AgBa2Br5 (C2/c)

This crystal was built from AgPb2Br5 (C2/c) by replacing Pb by Ba.

How was it computed?
r2SCAN: meta-GGA DFT (our DFT code), gave the structure
HSE06: hybrid DFT (our DFT code), at the r2SCAN geometry
PBEsol: plane-wave DFT (our DFT code), relaxed for itself
PET-OMat-S: machine-learned potential, relaxed for itself

Computing times, on virtual CPUs of a shared AMD EPYC server
Method | k-points | One run
r2SCAN (our DFT code) | 4×4×3 | 1.8 min on 1 CPU
PBEsol (our DFT code) | 4×4×3 | 63 s on 1 CPU
r2SCAN+rVV10+SOC (our DFT code) | 4×4×3 | 85 s on 6 CPUs
MGGAC (VASP) | 4×4×3 | not given
HSE06 (our DFT code) | 2×2×2 | 53 s on 2 CPUs
M06-SX (VASP) | 2×2×2 | not given
PET-OMat-S | n/a | under 1 s on 1 CPU
One run is the wall time to compute the 16-atom cell from scratch, at fixed geometry with those k-points, plus any analysis of its bands, orbitals and charges, which differs between methods.

The formation energy's elemental references include the Br2 molecule.

Where are the atoms?
data_AgBa2Br5
_symmetry_space_group_name_H-M 'C2/c'
_symmetry_Int_Tables_number 15
_cell_length_a 17.264
_cell_length_b 7.4
_cell_length_c 8.346
_cell_angle_alpha 90
_cell_angle_beta 96.53
_cell_angle_gamma 90
loop_
_atom_site_label
_atom_site_fract_x
_atom_site_fract_y
_atom_site_fract_z
Br1 0 0.0724 0.25
Br2 0.4108 0.1358 0.0651
Br3 0.2227 0.0676 0.3126
Ag1 0.25 0.25 0
Ba1 0.1051 0.2244 0.5721

Ba has 8 Br at 3.24 to 3.50 Å; Ag has 6 Br at 2.83 to 3.02 Å.

What does the calculation predict?
Property | r2SCAN | HSE06 | PBEsol | PET-OMat-S
Band gap (eV) | 2.84 | 3.59 | 2.12 | n/a
Formation energy (eV/atom) | −2.137 | n/a | −1.896 | −1.889
Volume per atom (Å³) | 33.10 | n/a | 31.35 | 34.37
Mean static permittivity | 9.3 | n/a | n/a | n/a
Bulk modulus (GPa) | n/a | n/a | 29 | 20
Harmonic-mean electron mass (m_e) | 0.389 | n/a | 0.349 | n/a

In r2SCAN the valence edge is mainly Br p and Ag d.

What is known of its stability?
At 0 K, r2SCAN finds no imaginary vibration at the zone centre, though PBEsol finds a vibration that is very soft or unstable.